Relaxed structures: Cs3Rb2I5

Films of Cs3Rb2I5 with (100) faces were cut to different thicknesses. Each has the bulk's composition, and bare surfaces. Indices refer to the conventional cell of the ordered crystal (C2/m). On the cubic axes of the simpler crystal in which Rb and Cs aren't told apart, (100) is of the type {211}. The in-plane lattice was held at the bulk's, and all atoms relaxed.

Cs3Rb2I5 (C2/m), relaxed in PBEsol:
{"group": "C2/m", "cell": {"a": 17.582, "b": 5.304, "c": 13.006, "beta": 119.55}, "sites": [["Cs", "2a", 0, 0, 0], ["Cs", "4i", 0.2044, 0, 0.7973], ["I", "2c", 0, 0, 0.5], ["I", "4i", 0.0973, 0.5, 0.8916], ["I", "4i", 0.1968, 0, 0.3115], ["Rb", "4i", 0.0986, 0.5, 0.4038]]}

Cs3Rb2I5 (C2/m), relaxed in r2SCAN:
{"group": "C2/m", "cell": {"a": 17.883, "b": 5.395, "c": 13.247, "beta": 119.58}, "sites": [["Cs", "2a", 0, 0, 0], ["Cs", "4i", 0.2048, 0, 0.7972], ["I", "2c", 0, 0, 0.5], ["I", "4i", 0.097, 0.5, 0.8908], ["I", "4i", 0.1966, 0, 0.3125], ["Rb", "4i", 0.0985, 0.5, 0.4042]]}

The (100) surface of Cs3Rb2I5 (C2/m), 7.6 Å film, relaxed in HSE06:
10
Lattice="13.2987 0 0 0 5.4226 0 0 0 19.2519" pbc="T T F"
Cs 13.292 2.711 6.611
I 7.044 2.711 6.826
I 2.059 0 7.79
Rb 8.621 0 8.291
Cs 4.434 2.711 9.626
I 11.083 2.711 9.626
Rb 0.246 0 10.961
I 6.808 0 11.462
I 1.824 2.711 12.426
Cs 8.874 2.711 12.641

The (100) surface of Cs3Rb2I5 (C2/m), 7.6 Å film, relaxed in PBEsol:
10
Lattice="13.0059 0 0 0 5.3036 0 0 0 19.2519" pbc="T T F"
Cs 12.986 2.652 6.653
I 6.879 2.652 6.863
I 2.024 0 7.84
Rb 8.459 0 8.315
Cs 4.336 2.652 9.626
I 10.839 2.652 9.626
Rb 0.213 0 10.936
I 6.649 0 11.412
I 1.793 2.652 12.389
Cs 8.692 2.652 12.599

The (100) surface of Cs3Rb2I5 (C2/m), 7.6 Å film, relaxed in r2SCAN:
10
Lattice="13.2463 0 0 0 5.3948 0 0 0 19.2519" pbc="T T F"
Cs 13.221 2.697 6.573
I 7.026 2.697 6.816
I 2.057 0 7.812
Rb 8.618 0 8.305
Cs 4.416 2.697 9.626
I 11.039 2.697 9.626
Rb 0.214 0 10.947
I 6.776 0 11.44
I 1.807 2.697 12.436
Cs 8.858 2.697 12.679

The (100) surface of Cs3Rb2I5 (C2/m), 15.3 Å film, relaxed in HSE06:
20
Lattice="13.2987 0 0 0 5.4226 0 0 0 26.8992" pbc="T T F"
I 7.654 2.711 6.54
Cs 13.111 2.711 6.557
I 1.913 0 7.828
Rb 8.93 0 8.336
Cs 4.652 2.711 8.962
I 11.256 2.711 9.703
I 6.587 0 11.044
Rb 0.083 0 11.227
I 2.174 2.711 12.584
Cs 8.867 2.711 12.742
Cs 4.434 0 14.157
I 11.127 0 14.315
Rb 13.218 2.711 15.673
I 6.714 2.711 15.856
I 2.045 0 17.196
Cs 8.649 0 17.938
Rb 4.371 2.711 18.563
I 11.388 2.711 19.071
Cs 0.19 0 20.342
I 5.647 0 20.359

The (100) surface of Cs3Rb2I5 (C2/m), 15.3 Å film, relaxed in PBEsol:
20
Lattice="13.0059 0 0 0 5.3036 0 0 0 26.8992" pbc="T T F"
I 7.211 2.652 6.701
Cs 12.943 2.652 6.667
I 1.878 0 8.079
Rb 8.642 0 8.367
Cs 4.479 2.652 9.243
I 10.967 2.652 9.67
I 6.467 0 11.163
Rb 0.003 0 11.261
I 2.1 2.652 12.577
Cs 8.709 2.652 12.726
Cs 4.299 0 14.173
I 10.909 0 14.322
Rb 0 2.652 15.638
I 6.541 2.652 15.736
I 2.041 0 17.229
Cs 8.53 0 17.657
Rb 4.366 2.652 18.532
I 11.13 2.652 18.82
Cs 0.065 0 20.232
I 5.797 0 20.198

The (100) surface of Cs3Rb2I5 (C2/m), 15.3 Å film, relaxed in r2SCAN:
20
Lattice="13.2463 0 0 0 5.3948 0 0 0 26.8992" pbc="T T F"
Cs 12.936 2.697 6.531
I 7.656 2.697 6.58
I 1.823 0 7.871
Rb 8.93 0 8.401
Cs 4.574 2.697 8.984
I 11.212 2.697 9.761
I 6.54 0 11.041
Rb 0.07 0 11.25
I 2.181 2.697 12.567
Cs 8.813 2.697 12.741
Cs 4.436 0 14.159
I 11.068 0 14.332
Rb 13.179 2.697 15.649
I 6.708 2.697 15.859
I 2.037 0 17.138
Cs 8.675 0 17.915
Rb 4.319 2.697 18.498
I 11.426 2.697 19.028
I 5.593 0 20.319
Cs 0.312 0 20.368

The (100) surface of Cs3Rb2I5 (C2/m), 22.9 Å film, relaxed in HSE06:
30
Lattice="13.2987 0 0 0 5.4226 0 0 0 34.5466" pbc="T T F"
I 7.558 2.711 6.501
Cs 13.158 2.711 6.483
I 1.943 0 7.758
Rb 8.89 0 8.253
Cs 4.637 2.711 8.973
I 11.233 2.711 9.592
I 6.616 0 11.036
Rb 0.089 0 11.096
I 2.158 2.711 12.474
Cs 8.876 2.711 12.681
Cs 4.365 0 14.109
I 11.249 0 14.168
Rb 0.084 2.711 15.679
I 6.564 2.711 15.805
I 2.218 0 17.273
Cs 8.867 0 17.273
I 11.171 2.711 18.741
Rb 4.352 2.711 18.867
Cs 0.071 0 20.437
I 6.486 0 20.378
Cs 8.859 2.711 21.865
I 2.279 2.711 22.072
Rb 4.348 0 23.451
I 11.119 0 23.511
I 6.502 2.711 24.954
Cs 13.098 2.711 25.573
Rb 8.845 0 26.294
I 2.493 0 26.789
I 10.177 2.711 28.045
Cs 4.577 2.711 28.063

The (100) surface of Cs3Rb2I5 (C2/m), 22.9 Å film, relaxed in PBEsol:
30
Lattice="13.0059 0 0 0 5.3036 0 0 0 34.5466" pbc="T T F"
I 7.35 2.652 6.736
Cs 12.863 2.652 6.679
I 1.889 0 7.99
Rb 8.711 0 8.45
Cs 4.512 2.652 9.181
I 10.991 2.652 9.751
Rb 0.079 0 11.222
I 6.461 0 11.174
I 2.125 2.652 12.558
Cs 8.672 2.652 12.773
Cs 4.266 0 14.178
I 10.995 0 14.23
Rb 0.088 2.652 15.705
I 6.409 2.652 15.841
I 2.169 0 17.273
Cs 8.672 0 17.273
I 10.935 2.652 18.706
Rb 4.251 2.652 18.842
I 6.349 0 20.317
Cs 0.072 0 20.368
Cs 8.673 2.652 21.773
I 2.214 2.652 21.988
Rb 4.259 0 23.325
I 10.883 0 23.372
I 6.353 2.652 24.795
Cs 12.832 2.652 25.366
Rb 8.634 0 26.097
I 2.45 0 26.557
I 9.995 2.652 27.81
Cs 4.482 2.652 27.868

The (100) surface of Cs3Rb2I5 (C2/m), 22.9 Å film, relaxed in r2SCAN:
30
Lattice="13.2463 0 0 0 5.3948 0 0 0 34.5466" pbc="T T F"
I 7.594 2.697 6.537
Cs 13.014 2.697 6.474
I 1.901 0 7.796
Rb 8.91 0 8.333
Cs 4.603 2.697 8.998
I 11.202 2.697 9.668
Rb 0.1 0 11.11
I 6.593 0 11.058
I 2.178 2.697 12.456
Cs 8.842 2.697 12.727
Cs 4.352 0 14.121
I 11.234 0 14.185
Rb 0.112 2.697 15.668
I 6.517 2.697 15.838
I 2.209 0 17.273
Cs 8.833 0 17.273
I 11.148 2.697 18.709
Rb 4.307 2.697 18.878
Cs 0.067 0 20.426
I 6.431 0 20.362
Cs 8.823 2.697 21.82
I 2.241 2.697 22.091
Rb 4.318 0 23.437
I 11.072 0 23.488
I 6.463 2.697 24.879
Cs 13.062 2.697 25.549
Rb 8.755 0 26.214
I 2.518 0 26.751
I 10.071 2.697 28.01
Cs 4.651 2.697 28.073
